Relaxed structures: W2NbCN2

The C and N atoms of W2NbCN2 were arranged in different patterns on the sites that they share. All patterns used one cell of 12 atoms with 6 of these sites, and the atoms and the lattice relaxed.

W2NbCN2 (Cm), Cm order with 67% unlike pairs, relaxed in r2SCAN (VASP):
{"group": "Cm", "cell": {"a": 10.354, "b": 5.747, "c": 5.234, "beta": 120.27}, "sites": [["C", "2a", 0.1958, 0, 0.3798], ["C", "2a", 0.3101, 0.5, 0.0065], ["N", "2a", 0.1932, 0.5, 0.3782], ["N", "2a", 0.313, 0, 0.008], ["N", "2a", 0.497, 0.5, 0.6137], ["N", "2a", 0.4978, 0, 0.6094], ["Nb", "4b", 0.1684, 0.2496, 0.6651], ["W", "2a", 0.0009, 0, 0.9969], ["W", "2a", 0.0017, 0.5, 0.9952], ["W", "4b", 0.3334, 0.2506, 0.3294]]}

W2NbCN2 (Cm), Cm order with 67% unlike pairs, relaxed in PBE (VASP):
{"group": "Cm", "cell": {"a": 10.377, "b": 5.769, "c": 5.25, "beta": 120.29}, "sites": [["C", "2a", 0.1961, 0, 0.381], ["C", "2a", 0.3096, 0.5, 0.0065], ["N", "2a", 0.1934, 0.5, 0.3789], ["N", "2a", 0.3127, 0, 0.008], ["N", "2a", 0.497, 0.5, 0.6129], ["N", "2a", 0.4978, 0, 0.6088], ["Nb", "4b", 0.1685, 0.2496, 0.6653], ["W", "2a", 0.0009, 0, 0.9966], ["W", "2a", 0.0017, 0.5, 0.9947], ["W", "4b", 0.3333, 0.2506, 0.3294]]}

W2NbCN2 (Cm), Cm order with 56% unlike pairs, relaxed in r2SCAN (VASP):
{"group": "Cm", "cell": {"a": 10.348, "b": 5.747, "c": 5.188, "beta": 119.31}, "sites": [["C", "2a", 0.1934, 0, 0.012], ["C", "2a", 0.4986, 0, 0.3845], ["N", "2a", 0.1971, 0.5, 0.0144], ["N", "2a", 0.3101, 0, 0.6177], ["N", "2a", 0.3132, 0.5, 0.6179], ["N", "2a", 0.4973, 0.5, 0.3849], ["Nb", "4b", 0.1673, 0.2504, 0.6715], ["W", "2a", 0.0003, 0.5, 0.9989], ["W", "2a", 0.4994, 0.5, 0.0057], ["W", "4b", 0.3345, 0.245, 0.3351]]}

W2NbCN2 (Cm), Cm order with 56% unlike pairs, relaxed in PBE (VASP):
{"group": "Cm", "cell": {"a": 10.371, "b": 5.769, "c": 5.2, "beta": 119.27}, "sites": [["C", "2a", 0.194, 0, 0.012], ["C", "2a", 0.4986, 0, 0.3855], ["N", "2a", 0.1971, 0.5, 0.0141], ["N", "2a", 0.3098, 0, 0.6168], ["N", "2a", 0.3128, 0.5, 0.6176], ["N", "2a", 0.4976, 0.5, 0.3858], ["Nb", "4b", 0.1673, 0.2504, 0.6717], ["W", "2a", 0.4994, 0.5, 0.0056], ["W", "2a", 0.5, 0, 0.9985], ["W", "4b", 0.3345, 0.2455, 0.335]]}

W2NbCN2 (Cm), Cm order with 44% unlike pairs, relaxed in r2SCAN (VASP):
{"group": "Cm", "cell": {"a": 10.355, "b": 5.747, "c": 5.232, "beta": 120.24}, "sites": [["C", "2a", 0.1941, 0, 0.3792], ["C", "2a", 0.3114, 0, 0.0063], ["N", "2a", 0.1953, 0.5, 0.3786], ["N", "2a", 0.3114, 0.5, 0.0078], ["N", "2a", 0.4965, 0.5, 0.6103], ["N", "2a", 0.4984, 0, 0.613], ["Nb", "4b", 0.1683, 0.248, 0.6651], ["W", "2a", 0.0008, 0, 0.9958], ["W", "2a", 0.0019, 0.5, 0.9968], ["W", "4b", 0.3333, 0.2455, 0.3293]]}

W2NbCN2 (Cm), Cm order with 44% unlike pairs, relaxed in PBE (VASP):
{"group": "Cm", "cell": {"a": 10.379, "b": 5.77, "c": 5.247, "beta": 120.27}, "sites": [["C", "2a", 0.1947, 0, 0.3808], ["C", "2a", 0.3108, 0, 0.0064], ["N", "2a", 0.1953, 0.5, 0.3789], ["N", "2a", 0.3112, 0.5, 0.0075], ["N", "2a", 0.4967, 0.5, 0.6099], ["N", "2a", 0.4983, 0, 0.6121], ["Nb", "4b", 0.1685, 0.2482, 0.6653], ["W", "2a", 0.001, 0, 0.9957], ["W", "2a", 0.0016, 0.5, 0.9962], ["W", "4b", 0.3332, 0.246, 0.3293]]}
